Relaxed structures: LaTaO4

Films of LaTaO4 with (010) faces were cut to different thicknesses. Each has the bulk's composition, and bare surfaces. The in-plane lattice was held at the bulk's, and all atoms relaxed.

LaTaO4 (Cmc21), relaxed in PBE (Quantum ESPRESSO):
{"group": "Cmc2_1", "cell": {"a": 3.974, "b": 14.966, "c": 5.668}, "sites": [["La", "4a", 0, 0.175, 0.1682], ["O", "4a", 0, 0.0883, 0.7511], ["O", "4a", 0, 0.3016, 0.4255], ["O", "4a", 0, 0.3364, 0.949], ["O", "4a", 0, 0.4712, 0.5559], ["Ta", "4a", 0, 0.4152, 0.2169]]}

The (010) surface of LaTaO4 (Cmc21), 7.5 Å film, relaxed in PBE (Quantum ESPRESSO):
12
Lattice="5.6683 0 0 0 3.9738 0 0 0 18.95" pbc="T T F"
O 3.142 0 6.625
O 0.393 0 7.062
La 1.866 1.987 7.435
Ta 4.459 0 8.043
O 4.283 1.987 8.207
O 2.485 0 9.097
O 5.319 0 9.853
O 1.449 1.987 10.743
Ta 1.625 0 10.907
La 4.7 1.987 11.515
O 3.227 0 11.888
O 0.308 0 12.325

The (010) surface of LaTaO4 (Cmc21), 15.0 Å film, relaxed in PBE (Quantum ESPRESSO):
24
Lattice="5.6683 0 0 0 3.9738 0 0 0 26.4467" pbc="T T F"
O 3.198 0 6.622
O 0.45 0 7.091
La 1.95 1.987 7.346
Ta 4.517 0 8.077
O 4.309 1.987 8.145
O 2.538 0 9.1
O 5.331 0 9.887
Ta 1.538 0 10.762
O 1.391 1.987 10.751
O 3.051 0 11.973
La 4.626 1.987 12.087
O 0.357 0 12.444
O 3.191 1.987 14.003
La 1.792 0 14.36
O 0.217 1.987 14.474
O 4.225 0 15.696
Ta 4.372 1.987 15.685
O 2.497 1.987 16.56
O 5.372 1.987 17.347
O 1.475 0 18.302
Ta 1.683 1.987 18.369
La 4.784 0 19.1
O 3.284 1.987 19.356
O 0.364 1.987 19.824

The (010) surface of LaTaO4 (Cmc21), 22.5 Å film, relaxed in PBE (Quantum ESPRESSO):
36
Lattice="5.6683 0 0 0 3.9738 0 0 0 33.9434" pbc="T T F"
O 3.213 0 6.625
O 0.464 0 7.094
La 1.964 1.987 7.35
Ta 4.53 0 8.08
O 4.323 1.987 8.149
O 2.552 0 9.102
O 5.347 0 9.889
Ta 1.551 0 10.765
O 1.406 1.987 10.755
O 3.07 0 11.972
La 4.644 1.987 12.091
O 0.376 0 12.449
O 3.225 1.987 14.002
La 1.849 0 14.352
O 0.258 1.987 14.52
O 4.213 0 15.648
Ta 4.411 1.987 15.702
O 2.488 1.987 16.542
O 5.322 1.987 17.401
Ta 1.577 1.987 18.241
O 1.379 0 18.295
O 3.092 1.987 19.424
La 4.683 0 19.592
O 0.391 1.987 19.941
O 3.21 0 21.494
La 1.81 1.987 21.852
O 0.235 0 21.971
Ta 4.385 0 23.179
O 4.24 1.987 23.188
O 2.512 0 24.054
O 5.386 0 24.841
O 1.488 1.987 25.795
Ta 1.696 0 25.863
La 4.798 1.987 26.594
O 3.298 0 26.849
O 0.378 0 27.318
